Pb2NiWO6 (C2/m)

Pb2NiWO6 was built from Pb2CoWO6 (C2/m) by replacing Co by Ni.

VASP relaxed the cell in r2SCAN, with PBE PAW potentials (O, Ni, W_sv, Pb_d), a 520 eV cutoff, Gaussian smearing of 0.1 eV. That geometry also served for the hybrid HSE06 (VASP). A copy was also relaxed with PBEsol (VASP).

Computing times, on virtual CPUs of a shared Intel Xeon server
Method | k-points | One run
r2SCAN (VASP) | 7×7×7 | not given
PBEsol (VASP) | 7×7×7 | not given
TASK (VASP) | 7×7×7 | not given
HSE06 (VASP) | 4×4×4 | not given
PBEsol+DMFT (w2dynamics) | 8×8×8 | 13 min on 8 CPUs
One run is the wall time to compute the 10-atom cell from scratch, at fixed geometry with those k-points, plus any analysis of its bands, orbitals and charges, which differs between methods. DMFT's k-points and times are for primitive cells, which can have fewer atoms, and one run covers its bands and all the iterations of its loop.

Spin-orbit coupling is left out of the properties listed below, though the crystal holds Pb and W. The spins were started parallel, and another order may lie lower.

The crystal is monoclinic (C2/m). Its primitive cell in JSON:
{"lattice_angstrom": [[4.8531, -2.8063, 0.0067], [4.8531, 2.8063, 0.0067], [-3.3008, 0.0, 4.6057]], "species": ["O", "O", "O", "O", "O", "O", "Ni", "W", "Pb", "Pb"], "fractional": [[0.259, 0.259, 0.2073], [0.741, 0.741, 0.7927], [0.7715, 0.2858, 0.2892], [0.2285, 0.7142, 0.7108], [0.7142, 0.2285, 0.7108], [0.2858, 0.7715, 0.2892], [0.0, 0.0, 0.0], [0.5, 0.5, 0.5], [0.2499, 0.2499, 0.7434], [0.7501, 0.7501, 0.2566]]}

At 0 K, the machine-learned potential CHGNet 0.3.0 finds a vibration that is very soft or unstable.

Band gap (eV): r2SCAN gives 2.23, HSE06 gives 3.33, PBEsol gives 0.87
Formation energy (eV/atom): r2SCAN gives −1.729, PBEsol gives −1.526
Spin moment per atom (μB): r2SCAN gives 0.20, HSE06 gives 0.20, PBEsol gives 0.20
Volume per atom (Å³): r2SCAN gives 12.56, PBEsol gives 12.31

In r2SCAN the valence edge is mainly Ni d and O p; the conduction edge is mainly Ni d and W d. Dynamical mean-field theory (PBEsol+DMFT in w2dynamics; U = 8.9 eV and J = 0.93 eV on Ni d; a static U of 8 eV on O p) describes the paramagnet at 600 K. Such results depend on U and J, and a gap is typically 0.6 eV off. The paramagnet is an insulator, whose states are 37% Ni d just below the gap and 1% just above. It has a gap of about 2.9 eV and unscreened d moments of up to 1.9 μB.